Ba2PtO2F2 (I4/mmm)

Ba2PtO2F2 was modelled from Ba2PdO2F2 (I4/mmm) by replacing Pd by Pt.

VASP relaxed the cell in r2SCAN, with PBE PAW potentials (O, F, Ba_sv_GW, Pt), a 520 eV cutoff, Gaussian smearing of 0.1 eV. That geometry also served for r2SCAN+SOC (VASP). A copy was also relaxed with PBEsol (GPAW) and the machine-learned potential SevenNet-l3i5.

Computing times, on virtual CPUs of a shared Intel Xeon server
Method | k-points | One run
r2SCAN (VASP) | 9×9×9 | not given
r2SCAN (GPAW) | 9×9×9 | 11 min on 8 CPUs
PBEsol (GPAW) | 9×9×9 | 2.8 min on 8 CPUs
r2SCAN+SOC (VASP) | 9×9×9 | not given
SCAN+rVV10 (VASP) | 9×9×9 | not given
revTPSS (VASP) | 9×9×9 | not given
HSE06 (VASP) | 8×8×8 | not given
SevenNet-l3i5 | n/a | under 1 s on 1 CPU
One run is the wall time to compute the 7-atom cell from scratch, at fixed geometry with those k-points, plus any analysis of its bands, orbitals and charges, which differs between methods. HSE06 (VASP) takes its exact exchange from every second k-point along each axis.

A machine-learned potential finds that this structure, once disturbed, distorts and gains at least 6 meV per atom. The density of states is a broadened average over interpolated bands, and can be 20% or more from the value at the Fermi level itself.

data_Ba2PtO2F2
_symmetry_space_group_name_H-M 'I4/mmm'
_symmetry_Int_Tables_number 139
_cell_length_a 4.147
_cell_length_b 4.147
_cell_length_c 14.154
_cell_angle_alpha 90
_cell_angle_beta 90
_cell_angle_gamma 90
loop_
_atom_site_label
_atom_site_fract_x
_atom_site_fract_y
_atom_site_fract_z
O1 0 0.5 0
F1 0 0.5 0.25
Pt1 0 0 0
Ba1 0 0 0.3641

Property | Method and value
Formation energy (eV/atom) | r2SCAN gives −2.766, PBEsol gives −2.490
Volume per atom (Å³) | r2SCAN gives 17.38, PBEsol gives 17.04, SevenNet-l3i5 gives 18.12
Bulk modulus (GPa) | SevenNet-l3i5 gives 83
Density of states at E_F (states/eV per atom) | r2SCAN gives 0.35, PBEsol gives 0.43, r2SCAN+SOC gives 0.22

It has no band gap in r2SCAN, and the states at the Fermi level are mainly Pt d and O p.

At 0 K, SevenNet-l3i5 finds it unstable, with imaginary vibration at the zone centre (down to 60i cm⁻¹).